Computed properties of PbPdBN (P4/nmm)

This crystal was built from CaPdBN (P4/nmm) by replacing Ca by Pb.

Method
Structure relaxed by r2SCAN in the program VASP. Relaxed separately: PBEsol (VASP) and the machine-learned potential PET-OMat-S.

Computing times, on virtual CPUs of a shared Intel Xeon server
Method | k-points | One run
r2SCAN (VASP) | 9×9×5 | not given
r2SCAN (GPAW) | 9×9×5 | 3.5 min on 8 CPUs
PBEsol (VASP) | 9×9×5 | not given
HSE06 (VASP) | 8×8×6 | not given
PET-OMat-S | n/a | under 1 s on 1 CPU
One run is the wall time to compute the 8-atom cell from scratch, at fixed geometry with those k-points, plus any analysis of its bands, orbitals and charges, which differs between methods. HSE06 (VASP) takes its exact exchange from every second k-point along each axis.

A machine-learned potential finds that this structure, once disturbed, distorts and gains at least 9 meV per atom. The density of states is a broadened average over interpolated bands, and can be 20% or more from the value at the Fermi level itself.

Properties
Property | r2SCAN | PBEsol | PET-OMat-S
Formation energy (eV/atom) | −0.094 | −0.089 | −0.076
Volume per atom (Å³) | 15.00 | 14.54 | 15.35
Density of states at E_F (states/eV per atom) | 0.15 | 0.14 | n/a

It has no band gap in r2SCAN. It has none in HSE06 either.

Stability
At 0 K, PET-OMat-S finds it unstable against strain.

Structure
Tetragonal, P4/nmm (No. 129, origin choice 1), with a = 3.896 Å, c = 7.907 Å
B 2c (0, 1/2, 0.146)
N 2c (0, 1/2, 0.319)
Pb 2c (1/2, 0, 0.331)
Pd 2a (0, 0, 0)